Relaxed structures: In2Ga4Se3S3

Sheets with different numbers of (001) layers were taken from layered In2Ga4Se3S3, stacked as in the bulk. Indices refer to the conventional cell of the ordered crystal (Cm). Each sheet stands free in vacuum, and its atoms and in-plane lattice relaxed.

In2Ga4Se3S3 (Cm), relaxed in PBE+D3(BJ) (GPAW):
{"group": "Cm", "cell": {"a": 19.641, "b": 3.766, "c": 8.251, "beta": 104.95}, "sites": [["Ga", "2a", 0.185, 0.5, 0.1788], ["Ga", "2a", 0.3169, 0, 0.8464], ["Ga", "2a", 0.3514, 0, 0.156], ["Ga", "2a", 0.4816, 0.5, 0.8234], ["In", "2a", 0.0173, 0, 0.1511], ["In", "2a", 0.1492, 0.5, 0.851], ["S", "2a", 0.1475, 0, 0.3105], ["S", "2a", 0.2512, 0.5, 0.7144], ["S", "2a", 0.4724, 0, 0.2994], ["Se", "2a", 0.073, 0, 0.6683], ["Se", "2a", 0.3131, 0.5, 0.3088], ["Se", "2a", 0.4073, 0, 0.6859]]}

A sheet of In2Ga4Se3S3 (Cm), 1 layer, relaxed in r2SCAN+D3(BJ) (VASP):
12
Lattice="9.9375 0.0002 0 -0.7046 3.6751 0 0 0 18.1196" pbc="T T F"
Se 7.148 3.276 6.501
Se 0.787 2.056 6.646
S 4.159 0.797 6.926
Ga 9.225 3.674 7.705
In 6.424 1.232 7.968
Ga 2.831 2.448 7.951
In 9.226 3.674 10.317
Ga 2.803 2.443 10.403
Ga 6.41 1.229 10.576
S 0.795 2.058 11.519
Se 4.223 0.81 11.585
S 7.052 3.257 11.584

A sheet of In2Ga4Se3S3 (Cm), 1 layer, relaxed in PBE+D3(BJ) (GPAW):
12
Lattice="9.9788 -0.0029 0 -0.7087 3.6963 0 0 0 18.1196" pbc="T T F"
Se 7.167 3.29 6.479
Se 0.788 2.067 6.61
S 4.188 0.803 6.888
Ga 9.263 3.692 7.711
Ga 2.842 2.461 7.941
In 6.447 1.236 7.958
In 9.261 3.692 10.329
Ga 2.82 2.457 10.413
Ga 6.437 1.234 10.57
S 0.784 2.066 11.545
Se 4.241 0.813 11.628
S 7.09 3.275 11.61

A sheet of In2Ga4Se3S3 (Cm), 2 layers, relaxed in r2SCAN+D3(BJ) (VASP):
24
Lattice="9.9416 0.0005 0 -0.7048 3.676 0 0 0 26.0911" pbc="T T F"
Se 7.144 3.275 6.432
Se 0.777 2.055 6.578
S 4.157 0.797 6.85
Ga 9.22 3.673 7.638
In 6.419 1.231 7.899
Ga 2.827 2.448 7.872
Ga 2.803 2.443 10.321
In 9.216 3.672 10.251
Ga 6.406 1.228 10.507
S 0.795 2.058 11.437
Se 4.218 0.809 11.503
S 7.042 3.256 11.52
Se 0.001 0 14.555
Se 2.867 2.455 14.705
S 6.244 1.197 14.953
Ga 2.075 0.398 15.761
In 8.503 1.63 16.009
Ga 4.92 2.849 15.987
In 2.079 0.399 18.368
Ga 4.896 2.844 18.443
Ga 8.498 1.629 18.616
Se 6.312 1.21 19.627
S 2.889 2.459 19.562
S 9.138 3.658 19.626

A sheet of In2Ga4Se3S3 (Cm), 2 layers, relaxed in PBE+D3(BJ) (GPAW):
24
Lattice="9.9866 -0.0021 0 -0.7089 3.6976 0 0 0 26.0911" pbc="T T F"
Se 7.172 3.292 6.467
Se 0.783 2.067 6.599
S 4.196 0.805 6.866
Ga 9.266 3.693 7.702
In 6.453 1.237 7.947
Ga 2.847 2.463 7.914
In 9.259 3.692 10.321
Ga 2.828 2.459 10.381
Ga 6.442 1.235 10.56
S 0.792 2.069 11.515
Se 4.243 0.813 11.596
S 7.088 3.276 11.604
Se 9.267 3.693 14.481
Se 2.869 2.467 14.62
S 6.279 1.204 14.857
Ga 2.077 0.398 15.718
In 8.533 1.636 15.94
Ga 4.938 2.864 15.919
In 2.08 0.399 18.33
Ga 4.917 2.86 18.392
Ga 8.528 1.635 18.552
S 2.883 2.47 19.533
Se 6.334 1.214 19.61
S 9.179 3.677 19.596
